Relaxed structures from a DFT study of B on Dy's site in Dy2O3 (Ia-3)

They can include metastable forms and reference structures, such as a clean host or a free molecule. Learned potentials proposed many of the starting structures, and made any amorphous part.

A periodic cell (BDy31O48, charge -2), relaxed in r2SCAN:
80
Lattice="0 0 -10.5989 0 10.5989 0 10.5989 0 0" pbc="T T T"
Dy 5.293 5.345 -10.576
Dy 7.957 7.632 -10.57
Dy 2.728 8.343 -10.554
Dy 5.29 10.596 -10.55
O 4.01 1.558 -9.841
O 6.791 3.944 -9.58
O 1.51 6.762 -9.522
O 9.176 9.249 -9.547
O 4.425 8.934 -9.373
O 9.543 1.532 -9.256
O 1.026 3.843 -9.257
O 6.395 6.78 -9.213
O 6.716 1.046 -9.104
O 3.906 4.304 -9.115
O 9.262 6.359 -9.085
O 1.421 9.876 -8.955
Dy 5.252 2.601 -8.33
Dy 0.052 8.004 -8.182
Dy 2.286 5.299 -7.956
Dy 7.603 5.32 -7.955
Dy 8.293 10.593 -7.947
Dy 10.593 2.666 -7.663
Dy 5.245 8.023 -7.584
B 1.425 10.197 -7.598
O 1.418 0.92 -7.142
O 9.244 4.246 -6.813
O 3.885 6.322 -6.816
O 6.678 9.592 -6.814
O 6.389 3.844 -6.704
O 0.991 6.694 -6.666
O 9.381 9.009 -6.658
O 4.42 1.701 -6.538
O 9.174 1.349 -6.371
O 1.489 3.853 -6.373
O 6.761 6.672 -6.339
O 4.034 9.07 -6.07
Dy 5.288 0.037 -5.366
Dy 2.718 2.284 -5.354
Dy 2.615 7.668 -5.359
Dy 0.065 10.438 -5.384
Dy 7.942 2.976 -5.336
Dy 0 5.268 -5.285
Dy 5.269 5.29 -5.341
Dy 7.885 8.263 -5.271
O 3.765 3.912 -4.276
O 6.837 1.396 -4.245
O 9.101 6.649 -4.238
O 1.497 9.195 -4.151
O 1.047 1.46 -4.027
O 9.521 3.789 -3.938
O 4.258 6.777 -3.925
O 6.364 9.142 -3.897
O 3.927 1.066 -3.78
O 6.661 4.264 -3.828
O 1.352 6.337 -3.803
O 9.257 9.523 -3.816
Dy 5.31 2.648 -2.991
Dy 0.005 7.943 -2.959
Dy 2.32 0.015 -2.654
Dy 7.628 0.01 -2.669
Dy 3.003 5.33 -2.673
Dy 8.269 5.296 -2.649
Dy 0.018 2.659 -2.362
Dy 5.3 7.981 -2.326
O 9.258 1.067 -1.512
O 1.358 4.289 -1.54
O 6.668 6.363 -1.495
O 3.93 9.57 -1.521
O 6.391 1.505 -1.404
O 4.275 3.873 -1.409
O 9.533 6.803 -1.363
O 1.038 9.124 -1.295
O 1.489 1.415 -1.101
O 9.126 3.942 -1.056
O 6.85 9.232 -1.066
O 3.774 6.714 -1.04
Dy 0.004 0.071 -0.03
Dy 7.931 2.333 -0.017
Dy 2.682 3.015 -0.031
Dy 0.009 5.345 -0.005

A periodic cell (BDy31O48, charge -1, atomic moments summing to 0.6 μB), relaxed in r2SCAN:
80
Lattice="0 0 -10.5989 0 10.5989 0 10.5989 0 0" pbc="T T T"
Dy 0.046 5.331 -10.594
Dy 5.323 5.322 -10.577
Dy 8.003 7.625 -10.567
Dy 2.763 8.327 -10.544
Dy 5.321 10.593 -10.53
O 4.032 1.552 -9.828
O 6.816 3.931 -9.568
O 1.545 6.754 -9.502
O 9.201 9.231 -9.524
O 4.428 8.953 -9.312
O 9.56 1.515 -9.234
O 1.063 3.842 -9.24
O 6.427 6.78 -9.189
O 6.742 1.038 -9.084
O 3.946 4.302 -9.086
O 9.3 6.349 -9.063
O 1.43 9.911 -9.005
Dy 5.276 2.579 -8.308
Dy 0.087 7.949 -8.184
Dy 2.32 5.29 -7.936
Dy 7.648 5.277 -7.942
Dy 8.324 10.595 -7.933
Dy 0.013 2.669 -7.656
B 1.62 10.286 -7.692
Dy 5.349 7.95 -7.649
O 1.427 0.951 -7.157
O 9.261 4.226 -6.785
O 3.912 6.44 -6.805
O 1.7 9.252 -6.781
O 6.656 9.556 -6.793
O 6.393 3.827 -6.686
O 0.993 6.626 -6.651
O 9.48 9.056 -6.66
O 4.43 1.585 -6.542
O 1.529 3.83 -6.36
O 9.206 1.337 -6.339
O 6.825 6.653 -6.343
Dy 5.36 0.041 -5.298
Dy 2.763 2.277 -5.341
Dy 7.967 2.963 -5.323
Dy 0.031 5.233 -5.264
Dy 5.306 5.306 -5.321
Dy 2.589 7.675 -5.34
Dy 7.956 8.254 -5.276
Dy 0.132 10.437 -5.321
O 6.83 1.357 -4.257
O 3.806 3.915 -4.278
O 9.141 6.645 -4.22
O 1.539 9.18 -4.063
O 1.097 1.45 -4.019
O 9.537 3.765 -3.92
O 4.289 6.784 -3.924
O 6.435 9.115 -3.896
O 3.98 1.06 -3.766
O 6.685 4.262 -3.82
O 1.412 6.364 -3.837
O 9.312 9.529 -3.81
Dy 5.337 2.656 -2.967
Dy 0.04 7.935 -2.926
Dy 3.038 5.333 -2.67
Dy 2.375 0.007 -2.614
Dy 8.299 5.288 -2.634
Dy 7.665 10.596 -2.643
Dy 0.049 2.651 -2.346
Dy 5.332 7.976 -2.323
O 9.28 1.069 -1.511
O 1.39 4.295 -1.542
O 6.698 6.354 -1.479
O 3.975 9.558 -1.489
O 6.422 1.496 -1.396
O 4.3 3.873 -1.399
O 9.565 6.791 -1.344
O 1.072 9.109 -1.262
O 1.512 1.413 -1.081
O 6.888 9.225 -1.053
O 9.161 3.935 -1.038
O 3.812 6.707 -1.032
Dy 0.015 0.059 -0.033
Dy 7.96 2.324 -0.004
Dy 2.706 3.012 -0.017

A periodic cell (BDy31O48, charge +1, atomic moments summing to 0.8 μB), relaxed in r2SCAN:
80
Lattice="0 0 -10.5989 0 10.5989 0 10.5989 0 0" pbc="T T T"
O 3.973 1.519 -9.819
O 6.738 3.899 -9.557
O 1.492 6.655 -9.561
O 9.109 9.234 -9.553
O 4.384 8.923 -9.386
O 9.563 1.502 -9.217
O 1.028 3.817 -9.234
O 6.329 6.816 -9.209
O 1.31 9.467 -9.204
O 6.7 1.027 -9.091
O 3.912 4.282 -9.09
O 9.198 6.328 -9.109
Dy 5.245 2.588 -8.367
Dy 10.586 7.92 -8.284
Dy 8.316 -0.001 -7.951
Dy 2.305 5.311 -7.971
Dy 7.57 5.277 -7.976
Dy 10.583 2.696 -7.646
Dy 5.303 7.984 -7.63
O 9.221 4.228 -6.857
O 3.908 6.453 -6.806
O 6.659 9.568 -6.776
B 3.084 0.189 -6.737
O 4.048 1.262 -6.739
O 6.285 3.742 -6.671
O 1.032 6.768 -6.668
O 9.551 9.089 -6.662
O 1.775 0.594 -6.649
O 9.233 1.371 -6.352
O 1.478 3.855 -6.372
O 6.794 6.661 -6.371
O 3.59 9.513 -6.437
Dy 7.958 2.988 -5.32
Dy 5.298 5.322 -5.322
Dy 10.582 5.296 -5.302
Dy 2.598 7.627 -5.306
Dy 7.958 8.261 -5.31
Dy 0.016 10.536 -5.266
Dy 5.412 0.008 -5.227
Dy 2.634 2.375 -5.198
O 6.828 1.369 -4.283
O 3.81 3.954 -4.266
O 9.105 6.656 -4.265
O 1.513 9.221 -4.215
O 1.04 1.526 -3.959
O 9.54 3.804 -3.951
O 4.241 6.837 -3.966
O 1.374 6.352 -3.859
O 6.344 9.101 -3.944
O 3.957 1.085 -3.822
O 6.676 4.264 -3.84
O 9.241 9.529 -3.811
Dy 5.327 2.684 -2.963
Dy 0.005 7.938 -2.977
Dy 2.989 5.332 -2.657
Dy 2.327 0.011 -2.629
Dy 8.278 5.295 -2.649
Dy 7.64 10.593 -2.623
Dy 10.583 2.668 -2.315
Dy 5.291 7.952 -2.303
O 9.233 1.05 -1.497
O 1.354 4.286 -1.541
O 6.664 6.338 -1.488
O 3.928 9.562 -1.53
O 6.389 1.498 -1.406
O 4.254 3.851 -1.406
O 9.544 6.799 -1.377
O 1.033 9.131 -1.391
O 1.48 1.4 -1.078
O 3.794 6.679 -1.07
O 6.82 9.217 -1.083
O 9.089 3.926 -1.05
Dy 0.016 0.035 -0.013
Dy 5.285 0.024 -0.005
Dy 7.942 2.306 -0.001
Dy 2.655 3.006 -0.03
Dy 5.269 5.311 -0.005
Dy 10.59 5.302 -0.013
Dy 7.947 7.615 -0.01
Dy 2.634 8.298 -0.006

A periodic cell (BDy31O48, charge +3, atomic moments summing to 0.9 μB), relaxed in r2SCAN:
80
Lattice="0 0 -10.5989 0 10.5989 0 10.5989 0 0" pbc="T T T"
Dy 5.27 5.29 -10.588
Dy 7.94 7.633 -10.595
O 6.772 3.955 -9.546
O 1.463 6.753 -9.508
O 9.214 9.236 -9.527
O 3.561 1.119 -9.43
O 1.008 3.87 -9.259
O 9.528 1.521 -9.246
O 6.245 6.903 -9.231
O 1.73 10.056 -9.212
O 6.651 1.047 -9.116
O 3.891 4.171 -9.094
O 9.195 6.374 -9.072
O 4.014 9.366 -9.133
B 3.055 10.45 -9.094
Dy 5.288 2.63 -8.251
Dy 10.546 7.88 -8.247
Dy 8.308 0.01 -7.96
Dy 2.301 5.285 -7.952
Dy 7.526 5.35 -7.955
Dy 10.445 2.825 -7.693
Dy 5.253 8.01 -7.631
O 9.165 4.31 -6.83
O 3.874 6.448 -6.801
O 6.62 9.585 -6.803
O 6.332 3.842 -6.7
O 0.995 6.712 -6.651
O 9.536 9.101 -6.657
O 2.936 10.461 -6.655
O 4.438 1.741 -6.453
O 9.261 1.386 -6.383
O 1.448 3.765 -6.416
O 6.691 6.732 -6.371
O 3.635 9.343 -6.233
Dy 5.358 0.107 -5.266
Dy 7.922 3 -5.307
Dy 5.265 5.322 -5.313
Dy 10.553 5.264 -5.265
Dy 7.889 8.276 -5.306
Dy 2.742 2.359 -5.226
Dy 2.539 7.524 -5.228
Dy 10.517 10.504 -5.184
O 9.074 6.662 -4.267
O 6.838 1.382 -4.242
O 3.772 3.945 -4.224
O 1.452 9.179 -4.229
O 1.055 1.461 -4.026
O 9.506 3.786 -3.946
O 4.209 6.798 -3.92
O 6.338 9.125 -3.917
O 6.644 4.271 -3.843
O 1.331 6.303 -3.78
O 9.212 9.552 -3.795
O 3.956 1.06 -3.739
Dy 5.306 2.684 -2.96
Dy 10.555 7.915 -2.961
Dy 2.322 10.588 -2.666
Dy 7.611 0.012 -2.637
Dy 2.977 5.289 -2.61
Dy 8.246 5.3 -2.65
Dy 10.587 2.658 -2.358
Dy 5.292 7.941 -2.321
O 9.23 1.071 -1.511
O 1.359 4.249 -1.475
O 6.648 6.349 -1.469
O 3.93 9.538 -1.463
O 6.332 1.505 -1.363
O 9.504 6.806 -1.365
O 4.226 3.785 -1.338
O 1.022 9.08 -1.345
O 1.497 1.387 -1.125
O 9.106 3.941 -1.062
O 3.781 6.672 -1.03
O 6.793 9.249 -1.015
Dy 5.372 0.019 -0.053
Dy 2.611 8.255 -0.076
Dy 0.002 0.068 -0.043
Dy 7.94 2.35 -0.008
Dy 2.579 2.978 -0.006
Dy 10.571 5.325 -0.036

A periodic cell (BDy31O48, charge +3, atomic moments summing to 0.9 μB), relaxed in r2SCAN:
80
Lattice="0 0 -10.5989 0 10.5989 0 10.5989 0 0" pbc="T T T"
Dy 2.694 2.992 -10.59
Dy 0.022 5.286 -10.584
Dy 5.35 5.279 -10.594
Dy 8.002 2.249 -10.525
Dy 2.741 8.27 -10.541
B 10.319 10.369 -9.799
O 3.848 1.373 -9.556
O 6.874 3.884 -9.561
O 9.243 9.345 -9.614
O 1.508 6.724 -9.54
O 1.016 9.775 -9.431
O 9.855 1.057 -9.275
O 1.045 3.794 -9.24
O 6.366 6.818 -9.238
O 4.178 9.088 -9.217
O 6.731 1.024 -9.098
O 3.971 4.263 -9.091
O 9.234 6.404 -9.106
Dy 5.331 2.657 -8.286
Dy 0.003 7.907 -8.281
Dy 2.966 0.06 -7.962
Dy 2.332 5.294 -7.949
Dy 7.631 5.296 -7.945
Dy 8.268 10.548 -7.864
Dy 0.059 2.588 -7.644
Dy 5.275 7.906 -7.597
O 1.376 0.994 -6.79
O 9.256 4.2 -6.849
O 3.916 6.335 -6.763
O 6.649 9.508 -6.793
O 4.234 1.464 -6.722
O 6.364 3.793 -6.671
O 1.055 6.792 -6.673
O 9.54 9.065 -6.674
O 9.116 1.342 -6.383
O 1.502 3.88 -6.399
O 6.786 6.652 -6.356
O 3.745 9.242 -6.362
Dy 2.676 2.329 -5.328
Dy 7.974 2.973 -5.319
Dy 0.023 5.236 -5.342
Dy 5.313 5.283 -5.297
Dy 2.653 7.601 -5.27
Dy 7.912 8.249 -5.319
Dy 0.008 10.581 -5.28
Dy 5.292 10.59 -5.337
O 6.814 1.341 -4.269
O 9.11 6.634 -4.264
O 3.831 3.908 -4.243
O 1.464 9.19 -4.072
O 1.063 1.505 -3.981
O 9.589 3.775 -3.927
O 4.258 6.784 -3.909
O 6.324 9.101 -3.921
O 3.975 1.061 -3.824
O 6.71 4.239 -3.802
O 1.363 6.301 -3.82
O 9.198 9.523 -3.816
Dy 10.494 7.831 -3.109
Dy 5.354 2.667 -2.985
Dy 2.414 0.111 -2.735
Dy 3.02 5.287 -2.653
Dy 7.561 10.514 -2.717
Dy 8.309 5.226 -2.638
Dy 0.126 2.689 -2.311
Dy 5.291 7.919 -2.298
O 1.39 4.287 -1.493
O 6.729 6.355 -1.486
O 3.817 9.517 -1.464
O 9.414 0.808 -1.369
O 6.508 1.498 -1.355
O 4.299 3.802 -1.368
O 9.627 6.825 -1.367
O 1.683 1.463 -1.215
O 9.163 3.818 -1.039
O 3.82 6.683 -0.998
O 6.759 9.225 -1.043
O 10.371 10.522 -0.866
Dy 5.313 0.025 -0.002
Dy 7.959 7.632 -0.027

A periodic cell (BDy63O96), relaxed in r2SCAN:
160
Lattice="-10.5989 -10.5989 0 -10.5989 0 -10.5989 0 -10.5989 -10.5989" pbc="T T T"
O -12.282 -12.072 -19.983
O -14.879 -14.424 -19.812
O -17.287 -16.975 -19.693
Dy -12.895 -10.533 -18.598
Dy -13.591 -15.896 -18.541
Dy -15.882 -13.23 -18.198
Dy -10.64 -7.943 -18.197
O -17.261 -14.84 -17.382
O -14.517 -11.625 -17.381
O -9.227 -9.579 -17.413
O -16.964 -19.72 -17.302
O -14.852 -17.399 -17.262
O -11.583 -12.07 -17.261
O -19.693 -17.243 -16.901
O -14.387 -14.52 -16.937
O -12.07 -9.209 -16.85
Dy -13.253 -18.211 -15.875
Dy -15.885 -15.896 -15.897
Dy -10.613 -15.869 -15.915
Dy -18.537 -13.586 -15.885
Dy -13.22 -12.879 -15.924
Dy -10.597 -10.588 -15.886
Dy -7.96 -8.29 -15.901
Dy -10.591 -5.284 -15.869
O -14.44 -19.834 -14.887
O -17.397 -17.271 -14.867
O -12.095 -14.513 -14.853
O -9.09 -11.975 -14.825
O -14.394 -9.208 -14.828
O -11.628 -17.391 -14.521
O -16.935 -14.408 -14.529
O -14.833 -12.082 -14.534
O -9.546 -9.081 -14.515
O -11.642 -6.763 -14.493
O -14.522 -16.946 -14.392
O -9.241 -14.874 -14.391
O -19.833 -14.801 -14.351
O -11.962 -11.641 -14.39
O -6.689 -9.563 -14.419
Dy -15.91 -18.566 -13.598
Dy -10.598 -13.246 -13.579
Dy -18.204 -15.914 -13.264
Dy -13.573 -10.592 -13.251
Dy -12.896 -15.891 -13.243
Dy -8.295 -10.598 -13.234
Dy -3.026 -10.587 -13.235
Dy -12.91 -5.28 -13.223
Dy -10.683 -18.573 -12.909
Dy -15.849 -13.259 -12.941
Dy -5.326 -13.263 -12.908
Dy -10.595 -7.938 -12.896
O -12.145 -19.967 -12.29
O -14.509 -14.849 -12.098
O -17.254 -11.672 -12.114
O -6.704 -11.673 -12.093
O -11.97 -9.538 -12.083
O -9.23 -6.325 -12.086
O -9.212 -17.063 -12.048
O -11.622 -14.402 -11.958
O -9.571 -12.087 -11.952
O -14.851 -9.11 -11.954
O -4.364 -9.144 -11.985
O -6.359 -6.796 -11.98
O -11.634 -3.761 -11.934
O -20.145 -11.883 -11.821
O -17.364 -14.544 -11.677
O -3.848 -11.99 -11.653
O -12.099 -17.224 -11.629
O -6.826 -14.553 -11.635
O -14.385 -11.976 -11.647
O -9.11 -9.216 -11.631
O -12.093 -6.649 -11.618
B -20.03 -10.833 -10.866
Dy -15.871 -15.931 -10.61
Dy -10.6 -15.925 -10.579
Dy -5.312 -15.904 -10.595
Dy -13.233 -13.6 -10.59
Dy -18.423 -12.988 -10.621
Dy -7.963 -12.915 -10.585
Dy -15.86 -10.607 -10.601
Dy -10.596 -10.595 -10.587
Dy -5.324 -10.606 -10.595
Dy -13.238 -8.288 -10.588
Dy -2.635 -8.319 -10.624
Dy -7.952 -7.595 -10.591
Dy -10.605 -5.285 -10.59
Dy -13.285 -2.955 -10.57
Dy -7.956 -18.228 -10.524
O -17.346 -9.236 -9.563
O -3.828 -6.672 -9.564
O -9.111 -3.83 -9.553
O -9.224 -0.661 -9.556
O -9.109 -14.528 -9.529
O -12.098 -11.972 -9.537
O -6.837 -9.222 -9.538
O -14.405 -6.677 -9.547
O -9.53 -17.383 -9.188
O -14.862 -14.401 -9.23
O -16.985 -12.122 -9.225
O -6.375 -12.108 -9.203
O -11.641 -9.095 -9.209
O -9.56 -6.76 -9.217
O -11.971 -14.863 -9.095
O -9.24 -11.641 -9.084
O -14.513 -9.568 -9.1
O -3.999 -9.577 -9.111
O -1.266 -8.87 -9.077
O -6.685 -6.316 -9.112
O -11.951 -4.263 -9.07
Dy -10.686 -2.571 -8.38
Dy -10.601 -13.254 -8.278
Dy -15.875 -7.951 -8.288
Dy -5.306 -7.951 -8.304
Dy -18.203 -10.544 -7.962
Dy -2.994 -5.326 -7.951
Dy -8.291 -15.892 -7.921
Dy -12.897 -10.6 -7.933
Dy -7.615 -10.597 -7.934
Dy -8.31 -5.263 -7.946
Dy -10.597 -7.938 -7.596
Dy -5.299 -2.666 -7.597
O -14.531 -11.65 -6.803
O -9.232 -9.545 -6.762
O -11.978 -6.355 -6.786
O -6.678 -4.256 -6.787
O -11.631 -12.083 -6.65
O -6.353 -9.088 -6.665
O -4.257 -6.805 -6.665
O -1.373 -6.299 -6.749
O -9.577 -3.766 -6.697
O -9.547 -14.386 -6.646
O -6.831 -1.373 -6.381
O -6.793 -11.956 -6.31
O -12.083 -9.225 -6.321
O -9.097 -6.649 -6.343
O -3.802 -3.934 -6.341
Dy -13.258 -12.906 -5.293
Dy -10.616 -10.585 -5.276
Dy -5.259 -10.575 -5.322
Dy -7.939 -8.264 -5.303
Dy -2.635 -7.589 -5.281
Dy -5.303 -5.3 -5.29
Dy -7.968 -2.991 -5.296
Dy -5.32 -0.02 -5.298
O -9.096 -11.966 -4.19
O -6.786 -6.675 -4.235
O -1.474 -3.885 -4.203
O -4.292 -1.531 -3.955
O -9.501 -9.104 -3.867
O -6.375 -3.827 -3.921
O -11.983 -11.646 -3.801
O -6.644 -9.536 -3.807
O -3.923 -6.324 -3.785
Dy -5.279 -7.933 -2.977
Dy -10.647 -13.214 -2.949
Dy -8.22 -10.592 -2.739
Dy -7.633 -5.332 -2.634
O -3.955 -4.274 -1.494
O -6.366 -6.834 -1.344
O -9.15 -9.568 -0.787

A periodic cell (BDy63O96, charge +2), relaxed in r2SCAN:
160
Lattice="-10.5989 -10.5989 0 -10.5989 0 -10.5989 0 -10.5989 -10.5989" pbc="T T T"
B -10.964 -10.877 -20.534
O -12.035 -11.897 -20.13
O -14.822 -14.358 -19.82
O -17.245 -16.898 -19.681
Dy -13.598 -15.896 -18.535
Dy -12.947 -10.658 -18.462
Dy -10.564 -8.02 -18.254
Dy -15.932 -13.275 -18.193
O -17.307 -14.861 -17.361
O -14.554 -11.691 -17.373
O -9.26 -9.61 -17.382
O -16.999 -19.721 -17.3
O -14.86 -17.407 -17.26
O -11.674 -12.135 -17.24
O -19.733 -17.332 -16.979
O -12.111 -9.236 -16.996
O -14.432 -14.547 -16.93
Dy -13.24 -18.213 -15.893
Dy -15.914 -15.919 -15.887
Dy -10.601 -15.903 -15.886
Dy -18.572 -13.597 -15.874
Dy -13.28 -12.954 -15.853
Dy -10.633 -10.622 -15.856
Dy -5.325 -10.597 -15.913
Dy -7.965 -8.305 -15.873
O -14.406 -19.845 -14.857
O -14.398 -9.23 -14.858
O -17.409 -17.296 -14.843
O -12.111 -14.559 -14.83
O -9.127 -11.967 -14.845
O -11.625 -17.412 -14.516
O -16.981 -14.426 -14.506
O -14.896 -12.103 -14.509
O -9.576 -9.11 -14.521
O -11.659 -6.798 -14.538
O -14.531 -16.966 -14.395
O -19.871 -14.884 -14.406
O -9.225 -14.84 -14.413
O -12.003 -11.669 -14.376
O -6.674 -9.563 -14.401
Dy -15.884 -18.563 -13.58
Dy -10.611 -13.271 -13.572
Dy -2.996 -10.651 -13.29
Dy -12.919 -5.316 -13.255
Dy -12.901 -15.95 -13.23
Dy -18.229 -15.923 -13.246
Dy -13.625 -10.607 -13.24
Dy -8.3 -10.604 -13.237
Dy -10.461 -18.527 -12.892
Dy -15.94 -13.269 -12.899
Dy -5.302 -13.24 -12.903
Dy -10.615 -7.954 -12.903
O -9.224 -16.839 -12.088
O -14.552 -14.863 -12.113
O -17.441 -11.696 -12.079
O -6.659 -11.618 -12.084
O -12.002 -9.546 -12.1
O -9.242 -6.349 -12.082
O -11.796 -20.329 -12.017
O -11.678 -14.43 -11.963
O -9.557 -12.103 -11.968
O -14.905 -9.112 -11.975
O -4.111 -9.088 -11.961
O -6.351 -6.816 -11.972
O -11.565 -3.741 -11.963
O -3.796 -11.959 -11.65
O -12.051 -17.384 -11.638
O -17.441 -14.529 -11.603
O -6.771 -14.495 -11.642
O -14.493 -11.97 -11.629
O -9.119 -9.226 -11.643
O -12.112 -6.648 -11.643
Dy -7.918 -18.159 -10.623
Dy -10.611 -15.895 -10.588
Dy -5.282 -15.864 -10.588
Dy -13.276 -13.586 -10.607
Dy -7.951 -12.903 -10.594
Dy -15.949 -10.558 -10.617
Dy -10.613 -10.6 -10.605
Dy -5.288 -10.603 -10.592
Dy -2.575 -8.38 -10.551
Dy -13.273 -8.29 -10.605
Dy -7.954 -7.617 -10.595
Dy -10.601 -5.315 -10.595
Dy -5.288 -5.332 -10.61
Dy -13.234 -2.952 -10.616
Dy -18.527 -12.914 -10.539
O -12.114 -11.966 -9.574
O -6.765 -9.227 -9.573
O -3.749 -6.712 -9.577
O -9.107 -14.532 -9.55
O -17.409 -9.202 -9.534
O -14.399 -6.664 -9.544
O -9.12 -3.877 -9.528
O -9.64 -0.889 -9.509
O -0.785 -9.571 -9.331
O -9.584 -17.419 -9.241
O -14.89 -14.406 -9.242
O -17.089 -12.106 -9.217
O -6.331 -12.086 -9.225
O -11.67 -9.092 -9.238
O -9.555 -6.777 -9.231
O -11.996 -14.835 -9.106
O -9.233 -11.642 -9.111
O -14.565 -9.567 -9.13
O -3.868 -9.557 -9.083
O -6.66 -6.349 -9.099
O -11.975 -4.216 -9.099
Dy -10.609 -13.246 -8.303
Dy -15.902 -7.928 -8.29
Dy -5.283 -7.949 -8.3
Dy -10.633 -2.681 -8.28
Dy -8.302 -15.903 -7.951
Dy -12.923 -10.592 -7.974
Dy -7.607 -10.598 -7.965
Dy -18.255 -10.52 -7.952
Dy -2.993 -5.302 -7.963
Dy -8.287 -5.295 -7.946
Dy -10.614 -7.943 -7.62
Dy -5.328 -2.657 -7.616
O -1.367 -6.396 -6.852
O -14.556 -11.641 -6.82
O -9.229 -9.549 -6.832
O -11.977 -6.338 -6.795
O -6.68 -4.242 -6.793
O -9.574 -14.412 -6.664
O -11.658 -12.09 -6.696
O -6.332 -9.107 -6.699
O -4.259 -6.787 -6.677
O -9.555 -3.792 -6.677
O -12.096 -9.234 -6.353
O -9.107 -6.657 -6.37
O -3.82 -3.919 -6.371
O -6.84 -1.347 -6.385
O -6.839 -11.967 -6.324
Dy -13.286 -12.89 -5.361
Dy -7.943 -8.254 -5.362
Dy -10.598 -10.587 -5.333
Dy -5.299 -10.602 -5.316
Dy -2.658 -7.615 -5.319
Dy -0.005 -5.351 -5.344
Dy -5.306 -5.287 -5.308
Dy -7.964 -2.976 -5.296
O -6.798 -6.654 -4.265
O -1.506 -3.92 -4.282
O -9.155 -12.002 -4.1
O -9.56 -9.077 -4.023
O -12.006 -11.643 -3.865
O -6.65 -9.524 -3.856
O -6.336 -3.776 -3.935
O -4.26 -1.483 -3.936
O -3.92 -6.33 -3.81
Dy -10.732 -13.306 -3.107
Dy -5.307 -7.914 -3.001
Dy -8.214 -10.448 -2.741
Dy -7.591 -5.264 -2.651
O -3.879 -4.219 -1.486
O -6.294 -6.731 -1.38
O -8.784 -9 -1.329
O -10.939 -10.829 -0.877
